Ca2SnSe2S2 (Pbam)

Ca2SnSe2S2 was derived from Ca2SnS4 (Pbam) by replacing 50% of the S by Se in an ordered pattern.

Method
The geometry is from HSE06 (our DFT code, 420 eV cutoff) under symmetry constraints. Values from r2SCAN (our DFT code) and the machine-learned potential SevenNet-0 follow a separate relaxation.

Computing times, on virtual CPUs of a shared AMD EPYC server
Method | k-points | One run
HSE06 (our DFT code) | 2×1×3 | 49 s on 1 CPU
r2SCAN (our DFT code) | 4×2×6 | 78 s on 1 CPU
r2SCAN+D3(BJ)-ATM (our DFT code) | 4×2×6 | 51 s on 1 CPU
HISS (our DFT code) | 3×2×5 | 74 s on 2 CPUs
SevenNet-0 | n/a | under 1 s on 1 CPU
One run is the wall time to compute the 14-atom cell from scratch, at fixed geometry with those k-points, plus any analysis of its bands, orbitals and charges, which differs between methods. Semilocal runs correct the energies, forces and stresses of HSE06 (our DFT code) and HISS (our DFT code) for a coarse k-mesh, and a single run's time leaves them out.

The formation energy's elemental references include the S8 molecule. The HSE06 k-mesh is coarse, which can put its gap about 0.1 eV off.

Structure
The crystal is orthorhombic (Pbam). Its primitive cell in extended XYZ format, in Å:
14
Lattice="7.3015 0 0 0 11.73 0 0 0 4.0071" pbc="T T T"
Se 1.773 0.57 0
Se 5.529 11.16 0
Se 5.423 5.295 0
Se 1.878 6.435 0
S 0.825 9.348 2.004
S 6.476 2.382 2.004
S 4.476 8.247 2.004
S 2.826 3.483 2.004
Ca 0.807 3.56 0
Ca 6.495 8.17 0
Ca 4.457 2.305 0
Ca 2.844 9.425 0
Sn 0 0 2.004
Sn 3.651 5.865 2.004

Properties
Property | Method and value
Band gap (eV) | HSE06 gives 1.25, r2SCAN gives 0.72
Formation energy (eV/atom) | HSE06 gives −1.465, r2SCAN gives −1.566, SevenNet-0 gives −1.349
Volume per atom (Å³) | HSE06 gives 24.51, r2SCAN gives 24.54, SevenNet-0 gives 25.23
Bulk modulus (GPa) | SevenNet-0 gives 25
Harmonic-mean electron mass (m_e) | r2SCAN gives 0.322

Local-orbital LDA in the program CP2K disagrees on the band gap, giving 0.13 eV. The hybrid HISS in our DFT code disagrees on the bulk modulus, giving 54 GPa. GAM in the program VASP has no result, as its relaxation didn't settle in 14 steps.

Stability
At 0 K, HSE06 finds no imaginary vibration at the zone centre. Its HSE06 energy of mixing from Ca2SnS4 and Ca2SnSe4 in the Pbam structure is −26 meV/atom.